Relaxed structures: AlCl3

In AlCl3, a fraction x of the Al atoms was replaced by Ga. Every composition used one cell of 8 atoms with 2 of these sites, and the atoms and the lattice relaxed.

AlCl3 (C2/m), relaxed in PBE+D3(BJ) (VASP):
{"group": "C2/m", "cell": {"a": 5.932, "b": 10.268, "c": 6.166, "beta": 108.22}, "sites": [["Al", "4g", 0, 0.1666, 0], ["Cl", "4i", 0.2164, 0, 0.2285], ["Cl", "8j", 0.2483, 0.1781, 0.7734]]}

AlCl3 (C2/m), relaxed in PBEsol+D3 (GPAW):
{"group": "C2/m", "cell": {"a": 5.876, "b": 10.169, "c": 6.012, "beta": 108.66}, "sites": [["Al", "4g", 0, 0.1665, 0], ["Cl", "4i", 0.2218, 0, 0.2345], ["Cl", "8j", 0.2475, 0.1766, 0.7678]]}

AlCl3 (C2/m), relaxed in LDA (SIESTA):
{"group": "C2/m", "cell": {"a": 5.86, "b": 10.14, "c": 5.939, "beta": 108.89}, "sites": [["Al", "4g", 0, 0.1666, 0], ["Cl", "4i", 0.2231, 0, 0.238], ["Cl", "8j", 0.2464, 0.1764, 0.7648]]}

AlGaCl6 (C2), relaxed in PBEsol+D3 (GPAW):
{"group": "C2", "cell": {"a": 5.923, "b": 10.251, "c": 6.02, "beta": 108.75}, "sites": [["Al", "2a", 0, 0.8334, 0], ["Cl", "4c", 0.2239, 0.997, 0.2373], ["Cl", "4c", 0.2431, 0.8258, 0.7656], ["Cl", "4c", 0.2481, 0.6774, 0.2351], ["Ga", "2a", 0, 0.1664, 0]]}

AlGaCl6 (C2), relaxed in LDA (SIESTA):
{"group": "C2", "cell": {"a": 5.907, "b": 10.22, "c": 5.946, "beta": 108.89}, "sites": [["Al", "2a", 0, 0.8333, 0], ["Cl", "4c", 0.2241, 0.9971, 0.2405], ["Cl", "4c", 0.2425, 0.8256, 0.7628], ["Cl", "4c", 0.2491, 0.6774, 0.238], ["Ga", "2a", 0, 0.1665, 0]]}

GaCl3 (C2/m), relaxed in PBE+D3(BJ) (VASP):
{"group": "C2/m", "cell": {"a": 6.052, "b": 10.473, "c": 6.2, "beta": 108.45}, "sites": [["Cl", "4i", 0.2197, 0, 0.2338], ["Cl", "8j", 0.2479, 0.1771, 0.7685], ["Ga", "4g", 0, 0.1666, 0]]}

GaCl3 (C2/m), relaxed in LDA (SIESTA):
{"group": "C2/m", "cell": {"a": 5.946, "b": 10.291, "c": 5.954, "beta": 108.84}, "sites": [["Cl", "4i", 0.2257, 0, 0.243], ["Cl", "8j", 0.2472, 0.1752, 0.76], ["Ga", "4g", 0, 0.1666, 0]]}
